Relaxed structures: HfTiN

In HfTiN, every Ti atom was replaced by Si or Zr. Each began in the structure of HfTiN, and the atoms and the lattice relaxed within its symmetry.

HfZrN (Cmmm), held on the lattice of HfTiN, relaxed in PBE (VASP):
{"group": "Cmmm", "cell": {"a": 7.036, "b": 7.544, "c": 3.152}, "sites": [["Hf", "4i", 0, 0.2918, 0], ["N", "2a", 0, 0, 0], ["N", "2c", 0, 0.5, 0.5], ["Zr", "4h", 0.2044, 0, 0.5]]}
